Relaxed structures: RuIr6

Films of RuIr6 with (100) faces were cut to different thicknesses. Each has the bulk's composition, and bare surfaces. Indices refer to the conventional cell of the ordered crystal (C2/m). On the cubic axes of the simpler crystal in which Ru and Ir aren't told apart, (100) is of the type {310}. The in-plane lattice was held at the bulk's, and all atoms relaxed.

The (100) surface of RuIr6 (C2/m), 4.2 Å film, relaxed in PBEsol (VASP):
7
Lattice="6.0452 0 0 0 3.8226 0 0 0 16.6161" pbc="T T F"
Ir 1.199 0 6.668
Ir 2.94 1.911 7.199
Ir 4.821 0 7.725
Ru 0.604 1.911 8.308
Ir 2.432 0 8.891
Ir 4.312 1.911 9.417
Ir 0.008 0 9.948

The (100) surface of RuIr6 (C2/m), 8.5 Å film, relaxed in PBEsol (VASP):
14
Lattice="6.0452 0 0 0 3.8226 0 0 0 20.847" pbc="T T F"
Ir 1.211 0 6.67
Ir 2.989 1.911 7.193
Ir 4.852 0 7.737
Ru 0.611 1.911 8.283
Ir 2.439 0 8.907
Ir 4.278 1.911 9.527
Ir 0 0 10.119
Ir 1.811 1.911 10.728
Ir 3.578 0 11.32
Ir 5.418 1.911 11.94
Ru 1.201 0 12.564
Ir 3.005 1.911 13.11
Ir 4.867 0 13.654
Ir 0.6 1.911 14.177

The (100) surface of RuIr6 (C2/m), 12.7 Å film, relaxed in PBEsol (VASP):
21
Lattice="6.0452 0 0 0 3.8226 0 0 0 25.0778" pbc="T T F"
Ir 1.209 0 6.668
Ir 2.988 1.911 7.195
Ir 4.842 0 7.731
Ru 0.596 1.911 8.275
Ir 2.427 0 8.913
Ir 4.278 1.911 9.514
Ir 0.003 0 10.118
Ir 1.802 1.911 10.73
Ir 3.609 0 11.317
Ir 5.451 1.911 11.952
Ru 1.207 0 12.539
Ir 3.009 1.911 13.126
Ir 4.851 0 13.761
Ir 0.613 1.911 14.347
Ir 2.412 0 14.96
Ir 4.182 1.911 15.564
Ir 6.033 0 16.165
Ru 1.819 1.911 16.803
Ir 3.618 0 17.347
Ir 5.472 1.911 17.883
Ir 1.206 0 18.41
